Computed properties of NbSeTe (R3m)

NbSeTe was modelled from MoSeTe (R3m; itself made from MoSe2 by substitution) by replacing Mo by Nb.

How was it computed?
Structure relaxed by PBE+D3(BJ) in the program GPAW.

Computing times, on virtual CPUs of a shared server
Method | k-points | One run
PBE+D3(BJ) (GPAW) | 12×12×12 | 2.7 min on 4 CPUs
r2SCAN+rVV10 (VASP) | 12×12×12 | not given
One run is the wall time to compute the 3-atom cell from scratch, at fixed geometry with those k-points, plus any analysis of its bands, orbitals and charges, which differs between methods.

The density of states is a broadened average over interpolated bands, and can be 20% or more from the value at the Fermi level itself. The Fermi velocity is from interpolated bands, which at times puts it 10 to 20% too low.

Where are the atoms?
The crystal is trigonal (R3m). Its primitive cell in extended XYZ format, in Å:
3
Lattice="1.7579 1.0149 6.4768 -1.7579 1.0149 6.4768 0 -2.0299 6.4768" pbc="T T T"
Se 0 0 14.659
Nb 0 0 6.578
Te 0 0 11.14

What does the calculation predict?
Property | PBE+D3(BJ)
Formation energy (eV/atom) | −0.645
Volume per atom (Å³) | 23.11
Density of states at E_F (states/eV per atom) | 0.92
Mean Fermi velocity (10⁵ m/s) | 2.8

It has no band gap in PBE+D3(BJ), and the states at the Fermi level are mainly Nb d.

What has been measured?
A sample of this composition has been made, with a cell that fits P-3m1 (Yan et al., 2019).